BaCaAl4Pb2Si2 (P3m1)

BaCaAl4Pb2Si2 was built from CaAl2PbSi (P3m1; itself made from CaAl2Si2 by substitution) by making a 1 + 1 superlattice of Ca and Ba (0001) planes (on the ordered crystal's own axes).

Method
Structure relaxed by PBE in the program VASP. Also run on that structure: r2SCAN (GPAW). Relaxed separately: the machine-learned potential MACE-MPA-0.

Computing times, on virtual CPUs of a shared server
Method | k-points | One run
PBE (VASP) | 8×8×2 | not given
r2SCAN (GPAW) | 8×8×2 | 4.5 min on 4 CPUs
MACE-MPA-0 | n/a | under 1 s on 1 CPU
One run is the wall time to compute the 10-atom cell from scratch, at fixed geometry with those k-points, plus any analysis of its bands, orbitals and charges, which differs between methods.

The density of states is a broadened average over interpolated bands, and can be 20% or more from the value at the Fermi level itself.

Structure
data_BaCaAl4Pb2Si2
_symmetry_space_group_name_H-M 'P3m1'
_symmetry_Int_Tables_number 156
_cell_length_a 4.397
_cell_length_b 4.397
_cell_length_c 15.679
_cell_angle_alpha 90
_cell_angle_beta 90
_cell_angle_gamma 120
loop_
_atom_site_label
_atom_site_fract_x
_atom_site_fract_y
_atom_site_fract_z
Al1 0 0 0.1936
Al2 0 0 0.6689
Al3 0.6667 0.3333 0.3115
Al4 0.6667 0.3333 0.7856
Si1 0.6667 0.3333 0.1506
Si2 0.6667 0.3333 0.6239
Ba1 0.3333 0.6667 0.0146
Ca1 0.3333 0.6667 0.5131
Pb1 0 0 0.3822
Pb2 0 0 0.8559

Stability
At 0 K, MACE-MPA-0 finds no imaginary vibration in a supercell of 40 atoms.

Properties
Method | Formation energy (eV/atom) | Volume per atom (Å³) | Bulk modulus (GPa) | Density of states within 0.4 eV of E_F (states/eV per atom)
PBE | −0.144 | 26.25 | n/a | 0.29
MACE-MPA-0 | −0.157 | 25.97 | 43 | n/a
r2SCAN | n/a | n/a | n/a | 0.24

It has no band gap in PBE.